Computed properties of CoAg2Cu2 (R3m)

The starting structure is that of Cu (Fm-3m), with 1/5 of the Cu replaced by Co and 2/5 of the Cu replaced by Ag in one ordered arrangement.

How was it computed?
Structure relaxed by PBEsol in the program VASP. Relaxed separately: the machine-learned potential MACE-MPA-0 and r2SCAN (VASP).

Computing times, on virtual CPUs of a shared server
Method | k-points | One run
PBEsol (VASP) | 14×14×14 | 3.3 min on 8 CPUs
r2SCAN (VASP) | 14×14×14 | 7.5 min on 16 CPUs
MACE-MPA-0 | n/a | under 1 s on 1 CPU
One run is the wall time to compute the 5-atom cell from scratch, at fixed geometry with those k-points, plus any analysis of its bands, orbitals and charges, which differs between methods.

The density of states is a broadened average over interpolated bands, and can be 20% or more from the value at the Fermi level itself. The spins were started parallel, and another order may lie lower. The k-mesh alone can make changes of about 3% in the density of states, so its trend here is hardly resolved.

What does the calculation predict?
Property | PBEsol | MACE-MPA-0 | r2SCAN
Formation energy (eV/atom) | 0.232 | 0.239 | n/a
Spin moment per atom (μB) | 0.32 | n/a | 0.39
Volume per atom (Å³) | 13.45 | 14.41 | 13.93
Bulk modulus (GPa) | n/a | 117 | n/a
Density of states at E_F (states/eV per atom) | 0.62 | n/a | 0.45

It has no band gap in PBEsol.

What is known of its stability?
At 0 K, MACE-MPA-0 finds it unstable, with imaginary vibration in a supercell of 80 atoms (down to 56i cm⁻¹). In PBEsol it is unstable against its elements.

Where are the atoms?
data_CoAg2Cu2
_symmetry_space_group_name_H-M 'R3m'
_symmetry_Int_Tables_number 160
_cell_length_a 2.684
_cell_length_b 2.684
_cell_length_c 32.337
_cell_angle_alpha 90
_cell_angle_beta 90
_cell_angle_gamma 120
loop_
_atom_site_label
_atom_site_fract_x
_atom_site_fract_y
_atom_site_fract_z
Co1 0 0 0.4034
Cu1 0 0 0.7964
Cu2 0 0 0.6001
Ag1 0 0 0.0016
Ag2 0 0 0.1984